Relaxed structures: SnO

Sheets with different numbers of (001) layers were taken from layered SnO, stacked as in the bulk. Each sheet stands free in vacuum, and its atoms and in-plane lattice relaxed.

SnO (P4/nmm), relaxed in PBE+D3(BJ) (Quantum ESPRESSO):
{"group": "P4/nmm", "origin": 2, "cell": {"a": 3.834, "c": 4.731}, "sites": [["O", "2a", 0.25, 0.75, 0], ["Sn", "2c", 0.25, 0.25, 0.2453]]}

A sheet of SnO (P4/nmm), 2 layers, relaxed in PBE+D3(BJ) (Quantum ESPRESSO):
8
Lattice="3.8233 0 0 0 3.8233 0 0 0 20.0704" pbc="T T F"
Sn 1.912 0 6.455
O 0 0 7.631
O 1.912 1.912 7.631
Sn 0 1.912 8.804
Sn 1.912 0 11.266
O 0 0 12.44
O 1.912 1.912 12.44
Sn 0 1.912 13.616
